Relaxed structures: Ca5Ag

Films of Ca5Ag with (110) faces were cut to different thicknesses. Each has the bulk's composition, and bare surfaces. The in-plane lattice was held at the bulk's, and all atoms relaxed.

The (110) surface of Ca5Ag (P4/mmm), 5.3 Å film, relaxed in r2SCAN:
12
Lattice="15.1581 0 0 0 5.3927 0 0 0 15.6568" pbc="T T F"
Ca 2.819 0 6.522
Ca 12.339 0 6.522
Ca 0 2.696 6.508
Ca 5.707 2.696 6.495
Ca 9.451 2.696 6.495
Ag 7.579 0 6.846
Ag 7.579 2.696 8.811
Ca 0 0 9.149
Ca 2.819 2.696 9.135
Ca 12.339 2.696 9.135
Ca 5.707 0 9.162
Ca 9.451 0 9.162

The (110) surface of Ca5Ag (P4/mmm), 5.3 Å film, relaxed in PBEsol:
12
Lattice="14.7685 0 0 0 5.3133 0 0 0 15.6568" pbc="T T F"
Ca 2.742 0 6.541
Ca 12.027 0 6.541
Ca 0 2.657 6.527
Ca 5.542 2.657 6.493
Ca 9.226 2.657 6.493
Ag 7.384 0 6.866
Ag 7.384 2.657 8.791
Ca 0 0 9.13
Ca 2.742 2.657 9.116
Ca 12.027 2.657 9.116
Ca 5.542 0 9.164
Ca 9.226 0 9.164

The (110) surface of Ca5Ag (P4/mmm), 8.0 Å film, relaxed in r2SCAN:
18
Lattice="15.1581 0 0 0 5.3927 0 0 0 18.3137" pbc="T T F"
Ca 2.865 0 6.44
Ca 12.293 0 6.44
Ca 0 2.696 6.41
Ca 5.757 2.696 6.586
Ca 9.401 2.696 6.586
Ag 7.579 0 6.742
Ca 0 0 9.157
Ca 5.717 0 9.157
Ca 9.441 0 9.157
Ca 2.808 2.696 9.157
Ag 7.579 2.696 9.157
Ca 12.351 2.696 9.157
Ag 7.579 0 11.572
Ca 5.757 2.696 11.728
Ca 9.401 2.696 11.728
Ca 2.865 0 11.874
Ca 12.293 0 11.874
Ca 0 2.696 11.904

The (110) surface of Ca5Ag (P4/mmm), 8.0 Å film, relaxed in PBEsol:
18
Lattice="14.7685 0 0 0 5.3133 0 0 0 18.3137" pbc="T T F"
Ca 2.787 0 6.474
Ca 11.982 0 6.474
Ca 0 2.657 6.468
Ca 5.604 2.657 6.594
Ca 9.165 2.657 6.594
Ag 7.384 0 6.765
Ca 0 0 9.157
Ca 5.556 0 9.157
Ca 9.213 0 9.157
Ca 2.743 2.657 9.157
Ag 7.384 2.657 9.157
Ca 12.026 2.657 9.157
Ag 7.384 0 11.549
Ca 5.604 2.657 11.72
Ca 9.165 2.657 11.72
Ca 2.787 0 11.84
Ca 11.982 0 11.84
Ca 0 2.657 11.846

The (110) surface of Ca5Ag (P4/mmm), 10.6 Å film, relaxed in r2SCAN:
24
Lattice="15.1581 0 0 0 5.3927 0 0 0 20.9705" pbc="T T F"
Ca 2.883 0 6.429
Ca 12.275 0 6.429
Ca 0 2.696 6.361
Ca 5.771 2.696 6.566
Ca 9.387 2.696 6.566
Ag 7.579 0 6.775
Ca 0 0 9.082
Ca 2.822 2.696 9.114
Ag 7.579 2.696 9.086
Ca 12.336 2.696 9.114
Ca 5.768 0 9.209
Ca 9.39 0 9.209
Ca 5.768 2.696 11.762
Ca 9.39 2.696 11.762
Ca 2.822 0 11.857
Ag 7.579 0 11.884
Ca 12.336 0 11.857
Ca 0 2.696 11.888
Ag 7.579 2.696 14.195
Ca 5.771 0 14.404
Ca 9.387 0 14.404
Ca 2.883 2.696 14.542
Ca 12.275 2.696 14.542
Ca 0 0 14.609

The (110) surface of Ca5Ag (P4/mmm), 10.6 Å film, relaxed in PBEsol:
24
Lattice="14.7685 0 0 0 5.3133 0 0 0 20.9705" pbc="T T F"
Ca 0 2.657 6.427
Ca 2.802 0 6.482
Ca 11.966 0 6.482
Ca 5.611 2.657 6.576
Ca 9.158 2.657 6.576
Ag 7.384 0 6.8
Ca 0 0 9.105
Ca 2.751 2.657 9.13
Ag 7.384 2.657 9.082
Ca 12.018 2.657 9.13
Ca 5.608 0 9.219
Ca 9.16 0 9.219
Ca 2.751 0 11.84
Ca 12.018 0 11.84
Ca 5.608 2.657 11.751
Ca 9.16 2.657 11.751
Ag 7.384 0 11.889
Ca 0 2.657 11.865
Ag 7.384 2.657 14.171
Ca 5.611 0 14.395
Ca 9.158 0 14.395
Ca 0 0 14.543
Ca 2.802 2.657 14.488
Ca 11.966 2.657 14.488
